Relaxed structures: Rb4KNaAu2O2

Biaxial strain was applied to Rb4KNaAu2O2 in the (001) plane. Positive strain is tensile. Indices refer to the conventional cell of the ordered crystal (P4/mmm). The atoms and the rest of the lattice relaxed, so that the only stress is the imposed one.

Rb4KNaAu2O2 (P4/mmm), relaxed in PBEsol (VASP):
{"group": "P4/mmm", "cell": {"a": 5.551, "c": 9.602}, "sites": [["Au", "1a", 0, 0, 0], ["Au", "1b", 0, 0, 0.5], ["K", "1d", 0.5, 0.5, 0.5], ["Na", "1c", 0.5, 0.5, 0], ["O", "2h", 0.5, 0.5, 0.2314], ["Rb", "4i", 0, 0.5, 0.2362]]}

Rb4KNaAu2O2 (P4/mmm), relaxed in PBEsol+D3 (SIESTA):
{"group": "P4/mmm", "cell": {"a": 5.462, "c": 9.46}, "sites": [["Au", "1a", 0, 0, 0], ["Au", "1b", 0, 0, 0.5], ["K", "1d", 0.5, 0.5, 0.5], ["Na", "1c", 0.5, 0.5, 0], ["O", "2h", 0.5, 0.5, 0.2324], ["Rb", "4i", 0, 0.5, 0.2376]]}

Rb4KNaAu2O2 (P4/mmm), -1.5% biaxial strain in the (001) plane, relaxed in PBEsol (VASP):
{"group": "P4/mmm", "cell": {"a": 5.467, "c": 9.659}, "sites": [["Au", "1a", 0, 0, 0], ["Au", "1b", 0, 0, 0.5], ["K", "1d", 0.5, 0.5, 0.5], ["Na", "1c", 0.5, 0.5, 0], ["O", "2h", 0.5, 0.5, 0.2311], ["Rb", "4i", 0, 0.5, 0.2368]]}

Rb4KNaAu2O2 (P4/mmm), -1.5% biaxial strain in the (001) plane, relaxed in PBEsol+D3 (SIESTA):
{"group": "P4/mmm", "cell": {"a": 5.38, "c": 9.501}, "sites": [["Au", "1a", 0, 0, 0], ["Au", "1b", 0, 0, 0.5], ["K", "1d", 0.5, 0.5, 0.5], ["Na", "1c", 0.5, 0.5, 0], ["O", "2h", 0.5, 0.5, 0.2322], ["Rb", "4i", 0, 0.5, 0.2388]]}

Rb4KNaAu2O2 (P4/mmm), -3% biaxial strain in the (001) plane, relaxed in PBEsol (VASP):
{"group": "P4/mmm", "cell": {"a": 5.384, "c": 9.724}, "sites": [["Au", "1a", 0, 0, 0], ["Au", "1b", 0, 0, 0.5], ["K", "1d", 0.5, 0.5, 0.5], ["Na", "1c", 0.5, 0.5, 0], ["O", "2h", 0.5, 0.5, 0.2306], ["Rb", "4i", 0, 0.5, 0.2375]]}

Rb4KNaAu2O2 (P4/mmm), -3% biaxial strain in the (001) plane, relaxed in PBEsol+D3 (SIESTA):
{"group": "P4/mmm", "cell": {"a": 5.298, "c": 9.57}, "sites": [["Au", "1a", 0, 0, 0], ["Au", "1b", 0, 0, 0.5], ["K", "1d", 0.5, 0.5, 0.5], ["Na", "1c", 0.5, 0.5, 0], ["O", "2h", 0.5, 0.5, 0.2317], ["Rb", "4i", 0, 0.5, 0.2395]]}

Rb4KNaAu2O2 (P4/mmm), -4.5% biaxial strain in the (001) plane, relaxed in PBEsol (VASP):
{"group": "P4/mmm", "cell": {"a": 5.301, "c": 9.796}, "sites": [["Au", "1a", 0, 0, 0], ["Au", "1b", 0, 0, 0.5], ["K", "1d", 0.5, 0.5, 0.5], ["Na", "1c", 0.5, 0.5, 0], ["O", "2h", 0.5, 0.5, 0.2299], ["Rb", "4i", 0, 0.5, 0.2384]]}

Rb4KNaAu2O2 (P4/mmm), -4.5% biaxial strain in the (001) plane, relaxed in PBEsol+D3 (SIESTA):
{"group": "P4/mmm", "cell": {"a": 5.216, "c": 9.637}, "sites": [["Au", "1a", 0, 0, 0], ["Au", "1b", 0, 0, 0.5], ["K", "1d", 0.5, 0.5, 0.5], ["Na", "1c", 0.5, 0.5, 0], ["O", "2h", 0.5, 0.5, 0.2309], ["Rb", "4i", 0, 0.5, 0.2409]]}

Rb4KNaAu2O2 (P4/mmm), -4.5% biaxial strain in the (001) plane, other dimensions held, relaxed in PBEsol (VASP):
{"group": "P4/mmm", "cell": {"a": 5.301, "c": 9.603}, "sites": [["Au", "1a", 0, 0, 0], ["Au", "1b", 0, 0, 0.5], ["K", "1d", 0.5, 0.5, 0.5], ["Na", "1c", 0.5, 0.5, 0], ["O", "2h", 0.5, 0.5, 0.2309], ["Rb", "4i", 0, 0.5, 0.2392]]}

Rb4KNaAu2O2 (P4/mmm), -4.5% biaxial strain in the (001) plane, other dimensions held, relaxed in PBEsol+D3 (SIESTA):
{"group": "P4/mmm", "cell": {"a": 5.216, "c": 9.463}, "sites": [["Au", "1a", 0, 0, 0], ["Au", "1b", 0, 0, 0.5], ["K", "1d", 0.5, 0.5, 0.5], ["Na", "1c", 0.5, 0.5, 0], ["O", "2h", 0.5, 0.5, 0.2317], ["Rb", "4i", 0, 0.5, 0.2416]]}
